Relaxed structures: Ca3LaSi8

One point defect at a time was put into Ca3LaSi8: Ca vacancy (site 2 of 2); Si vacancy (site 1 of 4); O interstitial. The perfect cell has 24 atoms. Its lattice was held, and the atoms relaxed.

A neutral Ca vacancy (site 2 of 2) in Ca3LaSi8 (P-4m2), 24-atom cell, relaxed in r2SCAN (VASP):
23
Lattice="-4.3367 0 -4.3367 4.3367 0 -4.3367 0 -13.4182 4.3367" pbc="T T T"
Si 0 -4.54 -6.505
Si 0 -2.243 -6.505
Si 0 -12.225 -4.426
Ca 0 -6.723 -4.333
Ca -2.168 -3.386 -4.337
Ca 2.168 -3.386 -4.337
Si 0 -1.118 -4.336
La -2.167 -13.41 -2.168
La 2.167 -13.41 -2.168
Ca 0 -10.023 -2.168
Si -2.3 -7.895 -2.168
Si 2.3 -7.895 -2.168
Si -2.169 -5.588 -2.168
Si 2.169 -5.588 -2.168
Si 0 -4.531 -2.168
Si 0 -2.23 -2.168
Si -2.168 -11.184 0
Si 2.168 -11.184 0
Si -2.168 -8.893 0
Si 2.168 -8.893 0
Ca 0 -6.723 -0.004
Si 0 -1.118 -0.001
Si 0 -12.225 0.089

A neutral Ca vacancy (site 2 of 2) in Ca3LaSi8 (P-4m2), 24-atom cell, relaxed in PBE (VASP):
23
Lattice="-4.3483 0 -4.3483 4.3483 0 -4.3483 0 -13.4492 4.3483" pbc="T T T"
Si 0 -4.557 -6.522
Si 0 -2.244 -6.522
Si 0 -12.246 -4.45
Ca 0 -6.736 -4.341
Ca -2.174 -3.388 -4.348
Ca 2.174 -3.388 -4.348
Si 0 -1.123 -4.349
La -2.171 -13.444 -2.174
La 2.171 -13.444 -2.174
Ca 0 -10.049 -2.174
Si -2.324 -7.924 -2.174
Si 2.324 -7.924 -2.174
Si -2.174 -5.6 -2.174
Si 2.174 -5.6 -2.174
Si 0 -4.544 -2.174
Si 0 -2.227 -2.174
Si -2.174 -11.215 0
Si 2.174 -11.215 0
Si -2.174 -8.908 0
Si 2.174 -8.908 0
Ca 0 -6.736 -0.008
Si 0 -1.123 0.001
Si 0 -12.246 0.101

A neutral Si vacancy (site 1 of 4) in Ca3LaSi8 (P-4m2), 24-atom cell, relaxed in r2SCAN (VASP):
23
Lattice="-4.3367 0 -4.3367 4.3367 0 -4.3367 0 -13.4182 4.3367" pbc="T T T"
Si 0 -4.527 -6.529
Si 0 -2.224 -6.433
Si 0 -12.254 -4.337
Ca 0 -6.676 -4.337
Ca -2.144 -3.379 -4.337
Ca 2.144 -3.379 -4.337
Si 0 -1.047 -4.337
Si -2.168 -7.857 -2.168
Si 2.168 -7.857 -2.168
Si -2.168 -5.558 -2.168
Si 2.168 -5.558 -2.168
Si 0 -2.224 -2.24
La -2.168 -0.002 -2.168
La 2.168 -0.002 -2.168
Ca 0 -10.068 -2.141
Si 0 -4.527 -2.144
Si -2.118 -11.208 0
Si 2.118 -11.208 0
Si -2.222 -8.913 0
Si 2.222 -8.913 0
Ca 0 -6.717 0
Si 0 -1.163 0
Ca 0 -10.068 2.141

A neutral Si vacancy (site 1 of 4) in Ca3LaSi8 (P-4m2), 24-atom cell, relaxed in PBE (VASP):
23
Lattice="-4.3483 0 -4.3483 4.3483 0 -4.3483 0 -13.4492 4.3483" pbc="T T T"
Si 0 -4.537 -6.549
Si 0 -2.218 -6.445
Si 0 -12.281 -4.348
Ca 0 -6.694 -4.348
Ca -2.147 -3.375 -4.348
Ca 2.147 -3.375 -4.348
Si 0 -1.006 -4.348
Si 0 -2.218 -2.252
Ca 0 -10.098 -2.157
Si -2.174 -7.883 -2.174
Si 2.174 -7.883 -2.174
Si -2.174 -5.566 -2.174
Si 2.174 -5.566 -2.174
La -2.174 -0.008 -2.174
La 2.174 -0.008 -2.174
Si 0 -4.537 -2.148
Si -2.098 -11.253 0
Si 2.098 -11.253 0
Si -2.232 -8.94 0
Si 2.232 -8.94 0
Ca 0 -6.737 0
Si 0 -1.172 0
Ca 0 -10.098 2.157

A neutral O interstitial in Ca3LaSi8 (P-4m2), 24-atom cell, relaxed in r2SCAN (VASP):
25
Lattice="-4.3367 0 -4.3367 4.3367 0 -4.3367 0 -13.4182 4.3367" pbc="T T T"
Si 0.002 -4.539 -6.609
Si -0.023 -2.252 -6.561
La 2.168 -0.058 -6.48
Si 0.061 -12.299 -4.462
Ca 0.003 -6.7 -4.438
Ca -2.168 -3.423 -4.402
Ca 2.168 -3.398 -4.401
Si -0.02 -1.192 -4.387
O -2.168 -11.017 -2.724
Si -2.168 -7.851 -2.32
Si 2.168 -7.828 -2.342
Si -0.002 -4.539 -2.272
La -2.168 -13.369 -2.163
Ca -0.084 -10.064 -2.202
Si -2.168 -5.57 -2.211
Si 2.168 -5.547 -2.235
Si 0.023 -2.252 -2.225
Si 2.168 -8.813 -0.25
Si -0.061 -12.299 -0.126
Si 2.168 -11.138 -0.07
Si -2.168 -8.913 -0.11
Ca -0.003 -6.7 -0.101
Si 0.02 -1.192 -0.05
Si -2.168 -11.193 0.293
Ca 0.084 -10.064 2.135

A neutral O interstitial in Ca3LaSi8 (P-4m2), 24-atom cell, relaxed in PBE (VASP):
25
Lattice="-4.3483 0 -4.3483 4.3483 0 -4.3483 0 -13.4492 4.3483" pbc="T T T"
Si 0.002 -4.553 -6.632
Si -0.026 -2.252 -6.576
La 2.174 -0.059 -6.495
Si 0.057 -12.325 -4.473
Ca 0.002 -6.716 -4.452
Ca -2.174 -3.427 -4.412
Ca 2.174 -3.4 -4.412
Si -0.022 -1.198 -4.396
O -2.174 -11.038 -2.725
Si 2.174 -7.852 -2.355
Si -2.174 -7.875 -2.333
Si -0.002 -4.553 -2.284
La -2.174 -13.398 -2.168
Ca -0.079 -10.09 -2.206
Si -2.174 -5.579 -2.212
Si 2.174 -5.556 -2.237
Si 0.026 -2.252 -2.228
Si 2.174 -8.831 -0.247
Si -0.057 -12.325 -0.124
Si 2.174 -11.174 -0.079
Si -2.174 -8.929 -0.121
Ca -0.002 -6.716 -0.104
Si 0.022 -1.198 -0.048
Si -2.174 -11.224 0.297
Ca 0.079 -10.09 2.142
